Relaxed structures: ZrTiGe2O8

In ZrTiGe2O8, one Ge atom in 4 (site 1 of 2) was replaced by B, Pd or Sb. All runs used one cell of 24 atoms, in which the atoms and the lattice relaxed.

ZrTiGe2O8 (Cmm2), relaxed in PBEsol:
{"group": "Cmm2", "cell": {"a": 6.399, "b": 6.502, "c": 6.042}, "sites": [["Ge", "2a", 0, 0, 0.7411], ["Ge", "2b", 0, 0.5, 0.5038], ["O", "4d", 0.1965, 0.5, 0.2728], ["O", "4d", 0.2023, 0.5, 0.7329], ["O", "4e", 0, 0.1816, 0.9903], ["O", "4e", 0, 0.1981, 0.5016], ["Ti", "2a", 0, 0, 0.2593], ["Zr", "2b", 0, 0.5, 0.0007]]}

B substituting for Ge (site 1 of 2) in ZrTiGe2O8 (Cmm2), 1 in 4, spin-polarized, relaxed in PBEsol:
24
Lattice="-0.0001 6.4048 0.0889 6.5065 -0.0001 -0.0002 -3.253 -3.2881 -6.1689" pbc="T T T"
Zr -0.002 -3.072 -6.085
Zr 3.25 -0.371 -6.038
O -1.193 -0.175 -6.048
O 1.186 -0.176 -6.048
O -2.121 3.089 -6.012
O 2.116 3.09 -6.011
B 3.251 2.529 -5.402
O 3.25 1.369 -4.688
Ge -0.003 0.017 -4.637
O -0.002 1.899 -4.488
O -0.003 -1.925 -4.397
O 3.251 -1.219 -4.286
O -1.292 0.026 -3.104
O 1.288 0.025 -3.105
Ge 3.251 -0.012 -3.002
Ge -0.003 3.188 -2.927
O 1.829 3.221 -2.796
O 4.671 3.22 -2.796
Ti -0.001 -0.08 -1.768
O 3.25 1.26 -1.697
Ti 3.25 3.288 -1.68
O -0.003 1.847 -1.602
O -0.003 4.454 -1.443
O 3.251 5.211 -1.44

Pd substituting for Ge (site 1 of 2) in ZrTiGe2O8 (Cmm2), 1 in 4, relaxed in PBEsol:
24
Lattice="0 6.431 0 6.5333 0 0 -3.2666 -3.2155 -6.0709" pbc="T T T"
Zr 0 3.215 -6.068
O -1.182 0 -6.012
O 1.182 0 -6.012
O 3.267 -1.247 -4.457
Ge 0 0 -4.511
O 3.267 1.247 -4.457
Pd 3.267 3.215 -4.469
O 0 -1.924 -4.449
O 0 1.924 -4.449
O -1.288 0 -3.059
O 1.288 0 -3.059
Ge 0 3.215 -3.058
Ge 3.267 0 -3.041
O 1.931 3.215 -2.95
O 4.602 3.215 -2.95
O 3.267 1.257 -1.652
O 0 1.951 -1.663
O 0 4.48 -1.663
O 3.267 5.174 -1.652
Ti 0 0 -1.605
Ti 3.267 3.215 -1.571
O 1.192 0 -0.008
O 5.342 0 -0.008
Zr 0 3.215 -0.028

Pd substituting for Ge (site 1 of 2) in ZrTiGe2O8 (Cmm2), 1 in 4, relaxed in r2SCAN:
24
Lattice="0 6.4282 0 6.5384 0 0 -3.2692 -3.2141 -6.0759" pbc="T T T"
Zr 0 3.214 -6.069
O -1.181 0 -6.006
O 1.181 0 -6.006
Ge 0 0 -4.51
Pd 3.269 3.214 -4.476
O 0 -1.922 -4.442
O 3.269 -1.241 -4.448
O 3.269 1.241 -4.448
O 0 1.922 -4.442
O -1.289 0 -3.072
O 1.289 0 -3.072
Ge 0 3.214 -3.06
Ge 3.269 0 -3.043
O 1.929 3.214 -2.954
O 4.609 3.214 -2.954
O 3.269 1.255 -1.662
O 0 1.953 -1.671
O 0 4.476 -1.671
O 3.269 5.173 -1.662
Ti 0 0 -1.615
Ti 3.269 3.214 -1.571
O 1.196 0 -0.016
O 5.342 0 -0.016
Zr 0 3.214 -0.025

Pd substituting for Ge (site 1 of 2) in ZrTiGe2O8 (Cmm2), 1 in 4, relaxed in HSE06:
24
Lattice="0 6.4113 0 6.523 0 0 -3.2615 -3.2056 -6.0497" pbc="T T T"
O -1.178 0 -5.984
O 1.178 0 -5.984
Zr 0 3.206 -6.042
Ge 0 0 -4.492
Pd 3.261 3.206 -4.463
O 0 -1.92 -4.422
O 3.261 -1.244 -4.431
O 3.261 1.244 -4.431
O 0 1.92 -4.422
O -1.282 0 -3.057
O 1.282 0 -3.057
Ge 3.261 0 -3.03
Ge 0 3.206 -3.045
O 1.939 3.206 -2.951
O 4.584 3.206 -2.951
O 3.261 1.252 -1.651
O 0 1.947 -1.66
O 0 4.464 -1.66
O 3.261 5.159 -1.651
Ti 0 0 -1.605
Ti 3.261 3.206 -1.568
O 1.191 0 -0.01
O 5.332 0 -0.01
Zr 0 3.206 -0.021

Sb substituting for Ge (site 1 of 2) in ZrTiGe2O8 (Cmm2), 1 in 4, spin-polarized, relaxed in PBEsol (doubtful):
24
Lattice="0 6.4766 0 6.5352 0 0 -3.2676 -3.2383 -6.1419" pbc="T T T"
O -1.198 0 -6.043
O 1.198 0 -6.043
O 0 -1.955 -4.508
O 3.268 -1.239 -4.502
Ge 0 0 -4.538
O 3.268 1.239 -4.502
O 0 1.955 -4.508
Sb 3.268 3.238 -4.534
O -1.291 0 -3.105
O 1.291 0 -3.105
Ge 3.268 0 -3.067
Ge 0 3.238 -3.098
O 1.944 3.238 -3.018
O 4.592 3.238 -3.018
O 3.268 1.274 -1.674
O 0 1.966 -1.681
O 0 4.511 -1.681
O 3.268 5.202 -1.674
Ti 0 0 -1.644
Ti 3.268 3.238 -1.48
Zr 0 3.238 -0.073
O 1.211 0 -0.022
Zr 3.268 0 -0.021
O 5.325 0 -0.022

Sb substituting for Ge (site 1 of 2) in ZrTiGe2O8 (Cmm2), 1 in 4, spin-polarized, relaxed in r2SCAN:
24
Lattice="0 6.4596 0 6.5323 0 0 -3.2662 -3.2298 -6.1424" pbc="T T T"
O -2.064 3.23 -6.128
O 2.064 3.23 -6.128
O -1.204 0 -6.016
O 1.204 0 -6.016
O 0 -1.94 -4.503
O 3.266 -1.247 -4.489
Ge 0 0 -4.546
O 3.266 1.247 -4.489
O 0 1.94 -4.503
Sb 3.266 3.23 -4.529
O -1.293 0 -3.107
O 1.293 0 -3.107
Ge 3.266 0 -3.068
Ge 0 3.23 -3.111
O 1.933 3.23 -3.067
O 4.6 3.23 -3.067
Ti 0 0 -1.67
O 3.266 1.262 -1.682
O 0 1.964 -1.693
O 0 4.496 -1.693
O 3.266 5.198 -1.682
Ti 3.266 3.23 -1.476
Zr 0 3.23 -0.069
Zr 3.266 0 -0.014

Sb substituting for Ge (site 1 of 2) in ZrTiGe2O8 (Cmm2), 1 in 4, spin-polarized, relaxed in HSE06:
24
Lattice="0 6.4475 0 6.5255 0 0 -3.2627 -3.2238 -6.1233" pbc="T T T"
O -2.069 3.224 -6.12
O 2.069 3.224 -6.12
O -1.216 0 -5.963
O 1.216 0 -5.963
Ge 0 0 -4.552
O 0 -1.931 -4.492
O 3.263 -1.244 -4.467
O 3.263 1.244 -4.467
O 0 1.931 -4.492
Sb 3.263 3.224 -4.521
O -1.28 0 -3.08
O 1.28 0 -3.08
Ge 0 3.224 -3.105
O 1.922 3.224 -3.088
O 4.603 3.224 -3.088
Ge 3.263 0 -3.048
Ti 0 0 -1.69
O 3.263 1.246 -1.671
O 0 1.957 -1.684
O 0 4.49 -1.684
O 3.263 5.201 -1.671
Ti 3.263 3.224 -1.484
Zr 0 3.224 -0.059
Zr 3.263 0 -0.011
